Relaxed structures: GeSi7

In GeSi7, one Ge atom in 4 was replaced by P, As or Bi. All runs used one cell of 32 atoms, in which the atoms and the lattice relaxed.

P substituting for Ge in GeSi7 (Pm), 1 in 4, relaxed in r2SCAN (VASP):
32
Lattice="-6.3278 0 -6.655 6.3286 0 -6.6558 6.3282 -7.6781 -0.0004" pbc="T T T"
Si 2.816 -3.85 -11.09
P 0.396 0 -11.094
Si 3.562 -3.834 -8.862
Si -2.751 0 -8.881
Si -0.381 0 -8.88
Si 3.52 0 -8.864
Si -0.407 -3.858 -8.823
Si 5.922 -3.82 -8.823
Si 0.403 -5.79 -7.756
Si 2.765 -5.762 -7.78
Si 6.732 -5.753 -7.78
Si 9.094 -5.755 -7.751
Si -3.563 -1.916 -7.779
Si 0.404 -1.925 -7.779
Si 2.766 -1.924 -7.751
Si 6.731 -1.888 -7.757
Si -0.382 -5.789 -5.55
Si 3.531 -5.754 -5.564
Si 5.891 -5.764 -5.595
Si -2.797 -1.924 -5.564
Si -0.438 -1.914 -5.594
Si 5.946 -1.889 -5.55
Si 9.912 -5.774 -5.545
Si 3.584 -1.904 -5.545
Ge 0.409 -3.83 -4.424
Si 2.816 -3.828 -4.434
Ge 6.738 -3.848 -4.425
Si -3.576 0 -4.442
Ge 0.392 0 -4.445
Si 2.795 0 -4.436
Si 3.561 -3.844 -2.206
Si -0.437 0 -2.208

P substituting for Ge in GeSi7 (Pm), 1 in 4, relaxed in PBE (GPAW):
32
Lattice="-6.3714 0 -6.7072 6.3716 0 -6.7073 6.3715 -7.7392 -0.0001" pbc="T T T"
Si 2.845 -3.882 -11.176
P 0.398 0 -11.181
Si -0.412 -3.891 -8.883
Si 3.584 -3.864 -8.928
Si 5.96 -3.849 -8.883
Si -2.769 0 -8.95
Si -0.383 0 -8.949
Si 3.54 0 -8.931
Si 0.405 -5.838 -7.816
Si 2.783 -5.809 -7.842
Si 6.778 -5.799 -7.842
Si 9.155 -5.8 -7.81
Si -3.589 -1.93 -7.842
Si 0.407 -1.941 -7.842
Si 2.784 -1.939 -7.81
Si 6.777 -1.901 -7.816
Si -0.384 -5.838 -5.596
Si 3.551 -5.8 -5.61
Si 5.925 -5.811 -5.647
Si 9.982 -5.821 -5.589
Si -2.821 -1.939 -5.61
Si -0.446 -1.928 -5.647
Si 3.61 -1.919 -5.589
Si 5.988 -1.901 -5.596
Ge 0.411 -3.857 -4.458
Si 2.845 -3.857 -4.468
Ge 6.783 -3.882 -4.458
Si -3.598 0 -4.476
Ge 0.393 0 -4.48
Si 2.822 0 -4.47
Si 3.584 -3.875 -2.221
Si -0.445 0 -2.218

As substituting for Ge in GeSi7 (Pm), 1 in 4, relaxed in PBE (GPAW):
32
Lattice="-6.3921 0 -6.7336 6.3962 0 -6.7375 6.3941 -7.752 -0.002" pbc="T T T"
Si 2.852 -3.881 -11.222
As 0.403 0 -11.225
Si 3.596 -3.874 -8.969
Si -2.798 0 -8.97
Si 3.578 0 -8.963
Si -0.416 -3.884 -8.934
Si 5.978 -3.868 -8.936
Si -0.418 0 -8.9
Si 0.407 -5.829 -7.867
Si 2.788 -5.812 -7.866
Si 6.802 -5.801 -7.858
Si 9.184 -5.81 -7.854
Si 0.408 -1.951 -7.857
Si -3.606 -1.94 -7.864
Si 2.79 -1.942 -7.852
Si 6.801 -1.923 -7.869
Si -0.419 -5.783 -5.67
Si 5.965 -5.814 -5.66
Si 5.975 -1.969 -5.672
Si -0.429 -1.938 -5.658
Si 3.591 -5.802 -5.637
Si 9.999 -5.818 -5.626
Si -2.803 -1.95 -5.635
Si 3.604 -1.934 -5.624
Ge 0.415 -3.866 -4.476
Si 2.85 -3.871 -4.486
Ge 6.809 -3.886 -4.478
Si -3.521 0 -4.495
Ge 0.403 0 -4.495
Si 2.844 0 -4.488
Si 3.594 -3.878 -2.233
Si -0.43 0 -2.222

Bi substituting for Ge in GeSi7 (Pm), 1 in 4, relaxed in r2SCAN (VASP):
32
Lattice="-6.3912 0 -6.7278 6.3977 0 -6.7339 6.3945 -7.7426 -0.0031" pbc="T T T"
Si 2.832 -3.859 -11.215
Bi 0.402 0 -11.209
Si -0.424 -3.851 -8.962
Si 3.592 -3.874 -8.971
Si 5.97 -3.891 -8.965
Si -2.844 0 -8.934
Si 3.632 0 -8.941
Si -0.497 0 -8.698
Si 0.406 -5.78 -7.901
Si 9.176 -5.805 -7.871
Si 6.8 -1.963 -7.904
Si 2.782 -1.938 -7.868
Si 2.78 -5.791 -7.844
Si 6.801 -5.776 -7.818
Si -3.615 -1.951 -7.841
Si 0.406 -1.966 -7.815
Si -0.498 -5.621 -5.767
Si 5.896 -2.122 -5.77
Si 3.647 -5.778 -5.637
Si 6.01 -5.798 -5.622
Si 9.954 -5.785 -5.64
Si -2.748 -1.965 -5.634
Si 3.559 -1.957 -5.637
Si -0.384 -1.944 -5.619
Ge 0.416 -3.861 -4.473
Si 2.829 -3.884 -4.484
Ge 6.811 -3.881 -4.476
Si -3.333 0 -4.492
Ge 0.422 0 -4.484
Si 2.857 0 -4.486
Si 3.589 -3.869 -2.24
Si -0.39 0 -2.209

Bi substituting for Ge in GeSi7 (Pm), 1 in 4, relaxed in PBE (GPAW):
32
Lattice="-6.4364 0 -6.7816 6.4424 0 -6.7873 6.4394 -7.8008 -0.0028" pbc="T T T"
Si 2.862 -3.888 -11.303
Bi 0.403 0 -11.299
Si -0.43 -3.881 -9.025
Si 3.616 -3.903 -9.039
Si 6.009 -3.92 -9.028
Si -2.865 0 -9.004
Si 3.655 0 -9.009
Si -0.501 0 -8.765
Si 0.409 -5.825 -7.964
Si 6.848 -1.976 -7.967
Si 2.798 -5.836 -7.907
Si 6.849 -5.819 -7.881
Si 9.239 -5.848 -7.933
Si -3.641 -1.965 -7.904
Si 0.409 -1.981 -7.878
Si 2.8 -1.953 -7.93
Si -0.504 -5.665 -5.819
Si 5.935 -2.135 -5.822
Si 3.672 -5.821 -5.685
Si 6.048 -5.842 -5.674
Si 10.022 -5.83 -5.686
Si -2.768 -1.98 -5.682
Si -0.391 -1.959 -5.672
Si 3.583 -1.971 -5.684
Ge 0.419 -3.89 -4.506
Si 2.859 -3.913 -4.519
Ge 6.859 -3.911 -4.509
Si -3.351 0 -4.527
Ge 0.422 0 -4.519
Si 2.884 0 -4.521
Si 3.613 -3.898 -2.254
Si -0.397 0 -2.221
